Crystal record: VTiMo2N4 (P-3m1)

This crystal was built from VWMo2N4 (P-3m1; itself made from MoN by substitution) by replacing W by Ti.

Structure relaxed by PBEsol in a DFT program. Relaxed separately: the machine-learned potential SevenNet-l3i5.

Computing times, on virtual CPUs of a shared Intel Xeon (Granite Rapids) server
Method | k-points | One run
PBEsol | 16×16×4 | 54 s on 1 CPU
r2SCAN | 16×16×4 | 44 s on 1 CPU
SevenNet-l3i5 | n/a | under 1 s on 1 CPU
One run is the wall time to compute the 8-atom cell from scratch, at fixed geometry with those k-points, plus any analysis of its bands, orbitals and charges, which differs between methods.

The density of states is a broadened average over interpolated bands, and can be 20% or more from the value at the Fermi level itself.

The crystal is trigonal (P-3m1). Its primitive cell in extended XYZ format, in Å:
8
Lattice="1.4083 -2.4392 0 1.4083 2.4392 0 0 0 10.9344" pbc="T T T"
N 1.408 -0.813 4.065
N 1.408 0.813 6.869
N 1.408 0.813 9.622
N 1.408 -0.813 1.312
V 0 0 0
Mo 0 0 2.695
Mo 0 0 8.239
Ti 0 0 5.467

Formation energy (eV/atom): PBEsol gives −1.064, SevenNet-l3i5 gives −0.902
Volume per atom (Å³): PBEsol gives 9.39, SevenNet-l3i5 gives 9.80
Bulk modulus (GPa): PBEsol gives 349, SevenNet-l3i5 gives 274
Density of states at E_F (states/eV per atom): PBEsol gives 0.34
Shear modulus (GPa): PBEsol gives 239, SevenNet-l3i5 gives 105
Debye temperature from elasticity (K): PBEsol gives 872, SevenNet-l3i5 gives 590
Highest phonon at Γ (cm⁻¹): PBEsol gives 599, SevenNet-l3i5 gives 668

It has no band gap in PBEsol, and the states at the Fermi level are mainly V d, Mo d and Ti d.

At 0 K, PBEsol finds no imaginary vibration at the zone centre, though SevenNet-l3i5 finds it unstable, with imaginary vibration in a supercell of 32 atoms (down to 36i cm⁻¹).